Relaxed structures: WMoP2I2

Hydrostatic pressure was applied to WMoP2I2. The atoms and the lattice relaxed at each pressure.

WMoP2I2 (P-6m2), at 2 GPa, relaxed in PBE+D3(BJ) (VASP):
{"group": "P-6m2", "cell": {"a": 3.299, "c": 12.088}, "sites": [["I", "2g", 0, 0, 0.1681], ["Mo", "1b", 0, 0, 0.5], ["P", "2h", "1/3", "2/3", 0.3764], ["W", "1c", "1/3", "2/3", 0]]}

WMoP2I2 (P-6m2), at 4 GPa, relaxed in PBE+D3(BJ) (VASP):
{"group": "P-6m2", "cell": {"a": 3.275, "c": 12.02}, "sites": [["I", "2g", 0, 0, 0.169], ["Mo", "1b", 0, 0, 0.5], ["P", "2h", "1/3", "2/3", 0.375], ["W", "1c", "1/3", "2/3", 0]]}

WMoP2I2 (P-6m2), at 6 GPa, relaxed in PBE+D3(BJ) (VASP):
{"group": "P-6m2", "cell": {"a": 3.253, "c": 11.963}, "sites": [["I", "2g", 0, 0, 0.1697], ["Mo", "1b", 0, 0, 0.5], ["P", "2h", "1/3", "2/3", 0.3737], ["W", "1c", "1/3", "2/3", 0]]}

WMoP2I2 (P-6m2), at 8 GPa, relaxed in PBE+D3(BJ) (VASP):
{"group": "P-6m2", "cell": {"a": 3.233, "c": 11.912}, "sites": [["I", "2g", 0, 0, 0.1703], ["Mo", "1b", 0, 0, 0.5], ["P", "2h", "1/3", "2/3", 0.3727], ["W", "1c", "1/3", "2/3", 0]]}
